Mn4CoP (P4/mcc)

This crystal was modelled from Nb4CoP (P4/mcc) by replacing Nb by Mn.

The geometry is from PBE (VASP, 500 eV cutoff) under symmetry constraints. Values from the machine-learned potential MACE-MPA-0 follow a separate relaxation.

Computing times, on virtual CPUs of a shared server
Method | k-points | One run
PBE (VASP) | 5×5×6 | 1.9 min on 2 CPUs
MACE-MPA-0 | n/a | under 1 s on 1 CPU
One run is the wall time to compute the 12-atom cell from scratch, at fixed geometry with those k-points, plus any analysis of its bands, orbitals and charges, which differs between methods.

The density of states is a broadened average over interpolated bands, and can be 20% or more from the value at the Fermi level itself. The properties listed below are for a state with no moment on Co or Mn. The formation energy's elemental references include antiferromagnetic fcc Mn and orthorhombic P.

Method | Formation energy (eV/atom) | Volume per atom (Å³) | Bulk modulus (GPa) | Density of states within 0.4 eV of E_F (states/eV per atom)
PBE | −0.068 | 10.85 | n/a | 1.36
MACE-MPA-0 | −0.071 | 11.08 | 169 | n/a

It has no band gap in PBE, and the states at the Fermi level are mainly Mn d.

At 0 K, MACE-MPA-0 finds no imaginary vibration at the zone centre.

data_Mn4CoP
_symmetry_space_group_name_H-M 'P4/mcc'
_symmetry_Int_Tables_number 124
_cell_length_a 5.349
_cell_length_b 5.349
_cell_length_c 4.552
_cell_angle_alpha 90
_cell_angle_beta 90
_cell_angle_gamma 90
loop_
_atom_site_label
_atom_site_fract_x
_atom_site_fract_y
_atom_site_fract_z
P1 0.5 0.5 0.25
Co1 0 0 0.25
Mn1 0.1498 0.3606 0